Computed properties of Y6Ag3AuIn2 (I4mm)

This crystal was built from Y3Ag2In (P4/mmm) by replacing 25% of the Ag by Au in an ordered pattern.

How was it computed?
r2SCAN: meta-GGA DFT, gave the structure
HSEsol: hybrid DFT, relaxed for itself
PBEsol: plane-wave DFT, relaxed for itself
SevenNet-0: machine-learned potential, relaxed for itself

Computing times, on virtual CPUs of a shared AMD EPYC server
Method | k-points | One run
r2SCAN | 6×6×6 | 2.1 min on 1 CPU
PBEsol | 6×6×6 | 74 s on 1 CPU
HSEsol | 6×6×6 | 2.2 min on 12 CPUs
SevenNet-0 | n/a | under 1 s on 1 CPU
One run is the wall time to compute the 12-atom cell from scratch, at fixed geometry with those k-points, plus any analysis of its bands, orbitals and charges, which differs between methods.

HSEsol tends to make a metal's bands too wide and its moments too large, so a GGA is often nearer to measurement. HSEsol is HSE06's screened hybrid on PBEsol in place of PBE. The density of states is a broadened average over interpolated bands, and can be 20% or more from the value at the Fermi level itself.

Where are the atoms?
The crystal is tetragonal (I4mm). Its primitive cell in extended XYZ format, in Å:
12
Lattice="-3.6372 3.6372 0 -3.6372 -3.6372 0 3.6372 0 11.1559" pbc="T T T"
Y 0 0 0.027
Y -3.637 0 0.027
Y 0 0 3.571
Y -3.637 0 3.571
Y 0 0 7.558
Y -3.637 0 7.558
Au -1.819 -1.819 1.829
Ag -1.819 1.819 1.807
Ag -1.819 -1.819 9.366
Ag -1.819 1.819 9.309
In -1.819 -1.819 5.584
In -1.819 1.819 5.573

What is known of its stability?
At 0 K, r2SCAN finds no imaginary vibration at the zone centre.

What does the calculation predict?
Property | r2SCAN | HSEsol | PBEsol | SevenNet-0
Formation energy (eV/atom) | −0.548 | n/a | −0.511 | −0.500
Volume per atom (Å³) | 24.60 | 24.01 | 23.73 | 25.09
Bulk modulus (GPa) | n/a | n/a | 75 | 65
Density of states within 0.4 eV of E_F (states/eV per atom) | 0.66 | 0.51 | 0.79 | n/a
Shear modulus (GPa) | n/a | n/a | 31 | 11
Debye temperature from elasticity (K) | n/a | n/a | 237 | 144

It has no band gap in r2SCAN, and the states at the Fermi level are mainly Y d. It has none in HSEsol either.